Trigonal TiSnS4 from first principles

The starting structure is that of SnS2 (P6_3mc), with half of the Sn replaced by Ti in one ordered arrangement.

Structure relaxed by PBE+D3(BJ) in the program VASP. Relaxed separately: the machine-learned potential PET-OMAD-S+D3(BJ).

Computing times, on virtual CPUs of a shared server
Method | k-points | One run
PBE+D3(BJ) (VASP) | 11×11×3 | 86 s on 1 CPU
PET-OMAD-S+D3(BJ) | n/a | under 1 s on 1 CPU
One run is the wall time to compute the 6-atom cell from scratch, at fixed geometry with those k-points, plus any analysis of its bands, orbitals and charges, which differs between methods.

The formation energy's elemental references include the S8 molecule.

data_TiSnS4
_symmetry_space_group_name_H-M 'P3m1'
_symmetry_Int_Tables_number 156
_cell_length_a 3.529
_cell_length_b 3.529
_cell_length_c 11.481
_cell_angle_alpha 90
_cell_angle_beta 90
_cell_angle_gamma 120
loop_
_atom_site_label
_atom_site_fract_x
_atom_site_fract_y
_atom_site_fract_z
S1 0.6667 0.3333 0.2443
S2 0.3333 0.6667 0.7547
S3 0 0 0.9913
S4 0 0 0.5101
Ti1 0.6667 0.3333 0.8726
Sn1 0.3333 0.6667 0.377

Property | Method and value
Band gap (eV) | PBE+D3(BJ) gives 0.38
Formation energy (eV/atom) | PBE+D3(BJ) gives −0.928, PET-OMAD-S+D3(BJ) gives −0.993
Volume per atom (Å³) | PBE+D3(BJ) gives 20.64, PET-OMAD-S+D3(BJ) gives 19.34
Bulk modulus (GPa) | PET-OMAD-S+D3(BJ) gives 49
Harmonic-mean electron mass (m_e) | PBE+D3(BJ) gives 0.769

In PBE+D3(BJ) the gap is indirect; the valence edge is mainly S p; the conduction edge is mainly Ti d. mBJ in the program VASP has no result, as it failed a test of convergence.

At 0 K, PET-OMAD-S+D3(BJ) finds no imaginary vibration in a supercell of 24 atoms.